Tetragonal IrRhPt4Al6 from first principles

This crystal was built from RhPt2Al3 (P4/mmm) by replacing 50% of the Rh by Ru in an ordered pattern, then replacing Ru by Ir.

Method
We optimised the atoms and lattice with plane-wave r2SCAN in our DFT code, keeping the symmetry. For comparison we relaxed it with the hybrid HSE06 (our DFT code), PBEsol (our DFT code) and the machine-learned potential PET-OMat-S.

Computing times, on virtual CPUs of a shared AMD EPYC server
Method | k-points | One run
r2SCAN (our DFT code) | 8×8×8 | 69 s on 1 CPU
r2SCAN (VASP) | 8×8×8 | not given
PBEsol (our DFT code) | 8×8×8 | 50 s on 1 CPU
revTPSS (VASP) | 8×8×8 | not given
HISS (our DFT code) | 8×8×8 | 34 s on 16 CPUs
HSE06 (our DFT code) | 8×8×8 | 37 s on 16 CPUs
PET-OMat-S | n/a | under 1 s on 1 CPU
One run is the wall time to compute the 12-atom cell from scratch, at fixed geometry with those k-points, plus any analysis of its bands, orbitals and charges, which differs between methods.

HSE06 tends to make a metal's bands too wide and its moments too large, so a GGA is often nearer to measurement. The density of states is a broadened average over interpolated bands, and can be 20% or more from the value at the Fermi level itself.

Properties
Property | r2SCAN | HSE06 | PBEsol | PET-OMat-S
Formation energy (eV/atom) | −1.026 | −1.151 | −0.961 | −0.967
Volume per atom (Å³) | 14.17 | 14.11 | 14.06 | 14.51
Bulk modulus (GPa) | n/a | 186 | 189 | 157
Density of states within 0.4 eV of E_F (states/eV per atom) | 0.29 | 0.24 | 0.31 | n/a
Shear modulus (GPa) | n/a | 71 | 61 | 52
Debye temperature from elasticity (K) | n/a | 334 | 311 | 289
Highest phonon at Γ (cm⁻¹) | 367 | n/a | 366 | 353

It has no band gap in r2SCAN. It has none in HISS or HSE06 either.

Stability
At 0 K, r2SCAN finds no imaginary vibration at the zone centre.

Structure
The crystal is tetragonal, I4/mmm (No. 139), with a = 4.094 Å, c = 20.292 Å. Its sites are Al 4d (0, 1/2, 1/4), 8g (0, 1/2, 0.0779); Ir 2a (0, 0, 0); Rh 2b (0, 0, 1/2); Pt 4e (0, 0, 0.1732), 4e (0, 0, 0.3451).